Relaxed structures: TaMoSe4

In TaMoSe4, one Se atom in 16 (next to 2 Mo and 1 Ta) was replaced by P or S. All runs used one cell of 24 atoms, in which the atoms and the lattice relaxed.

TaMoSe4 (Pmma), relaxed in BEEF-vdW (VASP):
{"group": "Pmma", "cell": {"a": 13.675, "b": 3.413, "c": 5.923}, "sites": [["Mo", "2e", 0.25, 0, 0.6631], ["Se", "4i", 0.1268, 0, 0.3334], ["Se", "4j", 0.1284, 0.5, 0.8271], ["Ta", "2f", 0.25, 0.5, 0.1658]]}

TaMoSe4 (Pmma), relaxed in HSE06+D3(BJ) (our DFT code) (doubtful: the cell's symmetry or starting geometry may have kept it from a lower structure):
{"group": "Pmma", "cell": {"a": 12.421, "b": 3.315, "c": 5.728}, "sites": [["Mo", "2e", 0.25, 0, 0.6581], ["Se", "4i", 0.1134, 0, 0.3356], ["Se", "4j", 0.1193, 0.5, 0.8293], ["Ta", "2f", 0.25, 0.5, 0.1759]]}

P substituting for Se (next to 2 Mo and 1 Ta) in TaMoSe4 (Pmma), 1 in 16, relaxed in r2SCAN+D3(BJ) (our DFT code):
24
Lattice="0 6.7477 0 0.0072 -3.3739 -5.8661 -12.8273 0 0.0153" pbc="T T T"
Ta -9.621 -1.687 -4.877
Se -4.901 -1.687 -4.852
Ta -9.635 1.687 -4.874
P -1.656 -1.687 -4.831
Se -4.78 1.687 -4.848
Se -1.541 1.687 -4.849
Mo -3.153 -0.107 -3.917
Se -11.302 -0.005 -3.904
Se -7.967 0.004 -3.9
Se -11.302 3.379 -3.904
Se -7.967 3.37 -3.9
Mo -3.153 3.48 -3.917
Mo -9.634 -0.002 -1.975
Se -4.836 -0.007 -1.957
Mo -9.634 3.376 -1.975
Se -4.836 3.38 -1.957
Se -1.518 0.01 -1.947
Se -1.518 3.364 -1.947
Se -11.268 1.687 -1.002
Se -7.998 1.687 -1.004
Se -11.271 5.061 -1.006
Se -8.001 5.061 -0.999
Ta -3.173 5.061 -0.958
Ta -3.177 1.687 -0.911

P substituting for Se (next to 2 Mo and 1 Ta) in TaMoSe4 (Pmma), 1 in 16, relaxed in rVV10 (our DFT code):
24
Lattice="0 6.8474 0 0.007 -3.4237 -5.9539 -12.9386 0 0.0149" pbc="T T T"
Ta -9.698 -1.712 -4.977
Ta -9.713 1.712 -4.97
Se -4.952 -1.712 -4.917
P -1.693 -1.712 -4.893
Se -4.866 1.712 -4.913
Se -1.522 1.712 -4.913
Mo -3.184 -0.08 -3.973
Se -11.407 -0.006 -3.969
Se -8.019 0.004 -3.964
Se -11.407 3.43 -3.969
Se -8.019 3.42 -3.964
Mo -3.184 3.504 -3.973
Mo -9.711 -0.001 -1.999
Se -4.897 -0.009 -1.98
Se -1.522 0.004 -1.969
Mo -9.711 3.424 -1.999
Se -4.897 3.433 -1.98
Se -1.522 3.419 -1.969
Se -11.387 1.712 -1.026
Se -8.032 1.712 -1.028
Se -11.388 5.136 -1.031
Se -8.039 5.136 -1.022
Ta -3.207 1.712 -0.935
Ta -3.204 5.136 -0.934

P substituting for Se (next to 2 Mo and 1 Ta) in TaMoSe4 (Pmma), 1 in 16, relaxed in BEEF-vdW (VASP):
24
Lattice="0 6.8109 0 0.013 -3.4054 -5.9207 -13.5417 0 0.0272" pbc="T T T"
Ta -10.174 -1.703 -4.925
Se -5.07 -1.703 -4.893
P -1.827 -1.703 -4.866
Ta -10.183 1.703 -4.921
Se -4.969 1.703 -4.893
Se -1.652 1.703 -4.888
Mo -3.31 -0.087 -3.949
Se -11.871 -0.003 -3.934
Se -8.496 0.002 -3.926
Se -11.871 3.408 -3.934
Se -8.496 3.403 -3.926
Mo -3.31 3.492 -3.949
Mo -10.188 -0.001 -1.979
Se -5.013 -0.011 -1.971
Se -1.649 0.007 -1.958
Mo -10.188 3.407 -1.979
Se -5.013 3.416 -1.971
Se -1.649 3.399 -1.958
Se -11.851 1.703 -1.008
Se -8.524 1.703 -1.005
Se -11.853 5.108 -1.011
Se -8.526 5.108 -1.002
Ta -3.337 1.703 -0.934
Ta -3.323 5.108 -0.94

P substituting for Se (next to 2 Mo and 1 Ta) in TaMoSe4 (Pmma), 1 in 16, relaxed in HSE06+D3(BJ) (our DFT code) (doubtful: the cells may differ in a second way, such as a distortion that only some of them made, so their differences needn't come from the stated change):
24
Lattice="0 6.6102 0 0.0128 -3.3051 -5.7461 -12.3311 0 0.028" pbc="T T T"
Ta -9.24 -1.653 -4.852
Se -4.783 -1.653 -4.741
P -1.471 -1.653 -4.711
Ta -9.261 1.653 -4.734
Se -4.661 1.653 -4.724
Se -1.414 1.653 -4.721
Mo -3.028 -0.123 -3.837
Se -10.929 -0.015 -3.82
Se -7.591 0.004 -3.809
Se -10.929 3.32 -3.82
Se -7.591 3.301 -3.809
Mo -3.028 3.428 -3.837
Mo -9.258 -0.022 -1.916
Se -4.712 -0.007 -1.918
Se -1.399 0.009 -1.9
Mo -9.258 3.327 -1.916
Se -4.712 3.312 -1.918
Se -1.399 3.296 -1.9
Se -10.921 1.653 -0.992
Se -7.592 1.653 -0.992
Se -10.895 4.958 -0.997
Se -7.63 4.958 -0.982
Ta -3.059 1.653 -0.866
Ta -3.056 4.958 -0.906

S substituting for Se (next to 2 Mo and 1 Ta) in TaMoSe4 (Pmma), 1 in 16, relaxed in r2SCAN+D3(BJ) (our DFT code):
24
Lattice="0 6.7449 0 0.0045 -3.3725 -5.8496 -12.8722 0 0.0095" pbc="T T T"
Ta -9.657 -1.686 -4.866
Ta -9.66 1.686 -4.865
Se -4.89 -1.686 -4.841
S -1.691 -1.686 -4.837
Se -4.825 1.686 -4.831
Se -1.555 1.686 -4.83
Se -11.328 -0.001 -3.894
Se -7.993 0.001 -3.89
Mo -3.194 -0.044 -3.903
Se -11.328 3.374 -3.894
Se -7.993 3.371 -3.89
Mo -3.194 3.416 -3.903
Mo -9.661 0.001 -1.967
Se -4.844 0.004 -1.953
Se -1.538 0.003 -1.955
Mo -9.661 3.372 -1.967
Se -4.844 3.368 -1.953
Se -1.538 3.37 -1.955
Se -11.302 1.686 -1.003
Se -8.021 1.686 -1.002
Se -11.3 5.059 -1.005
Se -8.022 5.059 -1.001
Ta -3.19 5.059 -0.96
Ta -3.187 1.686 -0.918

S substituting for Se (next to 2 Mo and 1 Ta) in TaMoSe4 (Pmma), 1 in 16, relaxed in rVV10 (our DFT code):
24
Lattice="0 6.8401 0 0.0065 -3.42 -5.9342 -12.9939 0 0.0139" pbc="T T T"
Ta -9.744 -1.71 -4.949
Se -4.956 -1.71 -4.909
S -1.699 -1.71 -4.904
Ta -9.748 1.71 -4.948
Se -4.895 1.71 -4.899
Se -1.544 1.71 -4.897
Mo -3.224 -0.039 -3.961
Mo -3.224 3.46 -3.961
Se -11.446 -0.002 -3.947
Se -8.052 0.002 -3.942
Se -11.446 3.422 -3.947
Se -8.052 3.418 -3.942
Mo -9.75 0.001 -1.981
Se -4.907 0.004 -1.98
Se -1.536 0.002 -1.981
Mo -9.75 3.419 -1.981
Se -4.907 3.416 -1.98
Se -1.536 3.419 -1.981
Se -11.434 1.71 -1.016
Se -8.067 1.71 -1.015
Se -11.432 5.13 -1.019
Se -8.067 5.13 -1.014
Ta -3.221 5.13 -0.964
Ta -3.215 1.71 -0.926

S substituting for Se (next to 2 Mo and 1 Ta) in TaMoSe4 (Pmma), 1 in 16, relaxed in BEEF-vdW (VASP):
24
Lattice="0 6.8096 0 0.0048 -3.4048 -5.9062 -13.6289 0 0.0097" pbc="T T T"
Ta -10.226 -1.702 -4.927
Se -5.101 -1.702 -4.881
S -1.875 -1.702 -4.877
Ta -10.228 1.702 -4.925
Se -5.033 1.702 -4.872
Se -1.717 1.702 -4.869
Se -11.916 -0.001 -3.938
Se -8.54 0.001 -3.934
Mo -3.382 -0.046 -3.931
Se -11.916 3.406 -3.938
Se -8.54 3.404 -3.934
Mo -3.382 3.451 -3.931
Mo -10.23 0 -1.988
Se -5.053 0.003 -1.963
Se -1.698 0.003 -1.966
Mo -10.23 3.405 -1.988
Se -5.053 3.402 -1.963
Se -1.698 3.402 -1.966
Se -11.897 1.702 -1.021
Se -8.563 1.702 -1.019
Se -11.896 5.107 -1.022
Se -8.564 5.107 -1.019
Ta -3.373 5.107 -0.961
Ta -3.374 1.702 -0.927

S substituting for Se (next to 2 Mo and 1 Ta) in TaMoSe4 (Pmma), 1 in 16, relaxed in HSE06+D3(BJ) (our DFT code) (doubtful: the cells may differ in a second way, such as a distortion that only some of them made, so their differences needn't come from the stated change):
24
Lattice="0 6.6086 0 0.0033 -3.3043 -5.7237 -12.4011 0 0.007" pbc="T T T"
Ta -9.308 1.652 -4.877
Ta -9.306 -1.652 -4.739
Se -4.821 -1.652 -4.731
S -1.505 -1.652 -4.723
Se -4.701 1.652 -4.699
Se -1.448 1.652 -4.696
Mo -3.075 -0.059 -3.841
Se -10.97 0.001 -3.809
Se -7.647 0.004 -3.806
Se -10.97 3.303 -3.809
Se -7.647 3.3 -3.806
Mo -3.075 3.364 -3.841
Mo -9.31 0.01 -1.899
Se -4.724 0.004 -1.916
Se -1.425 0 -1.916
Mo -9.31 3.294 -1.899
Se -4.724 3.3 -1.916
Se -1.425 3.304 -1.916
Se -10.949 1.652 -1.003
Se -7.67 1.652 -1.005
Se -10.998 4.956 -1.002
Se -7.617 4.956 -0.998
Ta -3.078 4.956 -0.951
Ta -3.069 1.652 -0.801
